Relaxed structures: CdInAlO4

In CdInAlO4, every Al atom was replaced by Sc or Ga. Each began in the structure of CdInAlO4, and the atoms and the lattice relaxed within its symmetry.

CdInGaO4 (R3m), held on the lattice of CdInAlO4, relaxed in PBEsol (VASP):
{"group": "R3m", "cell": {"a": 3.321, "c": 26.999}, "sites": [["Cd", "3a", 0, 0, 0.7768], ["Ga", "3a", 0, 0, 0.2157], ["In", "3a", 0, 0, 0.9915], ["O", "3a", 0, 0, 0.145], ["O", "3a", 0, 0, 0.2881], ["O", "3a", 0, 0, 0.6981], ["O", "3a", 0, 0, 0.8847]]}
